Relaxed structures: Au

Films of Au with (0001) faces were cut to different thicknesses. Each has the bulk's composition, and bare surfaces. The in-plane lattice was held at the bulk's, and all atoms relaxed.

The (0001) surface of Au (P63/mmc), 7.3 Å film, relaxed in PBEsol (GPAW):
3
Lattice="2.8767 0 0 -1.4383 2.4913 0 0 0 17.8647" pbc="T T F"
Au 1.438 0.83 6.524
Au 0 1.661 8.932
Au 1.438 0.83 11.341

The (0001) surface of Au (P63/mmc), 12.2 Å film, relaxed in PBEsol (GPAW):
5
Lattice="2.8767 0 0 -1.4383 2.4913 0 0 0 22.7293" pbc="T T F"
Au 1.438 0.83 6.545
Au 0 1.661 8.967
Au 1.438 0.83 11.365
Au 0 1.661 13.763
Au 1.438 0.83 16.185

The (0001) surface of Au (P63/mmc), 17.0 Å film, relaxed in PBEsol (GPAW):
7
Lattice="2.8767 0 0 -1.4383 2.4913 0 0 0 27.594" pbc="T T F"
Au 1.438 0.83 6.573
Au 0 1.661 8.989
Au 1.438 0.83 11.391
Au 0 1.661 13.797
Au 1.438 0.83 16.203
Au 0 1.661 18.605
Au 1.438 0.83 21.021

The (0001) surface of Au (P63/mmc), 21.9 Å film, relaxed in PBEsol (GPAW):
9
Lattice="2.8767 0 0 -1.4383 2.4913 0 0 0 32.4586" pbc="T T F"
Au 1.438 0.83 6.591
Au 0 1.661 9.011
Au 1.438 0.83 11.409
Au 0 1.661 13.821
Au 1.438 0.83 16.229
Au 0 1.661 18.638
Au 1.438 0.83 21.05
Au 0 1.661 23.447
Au 1.438 0.83 25.868
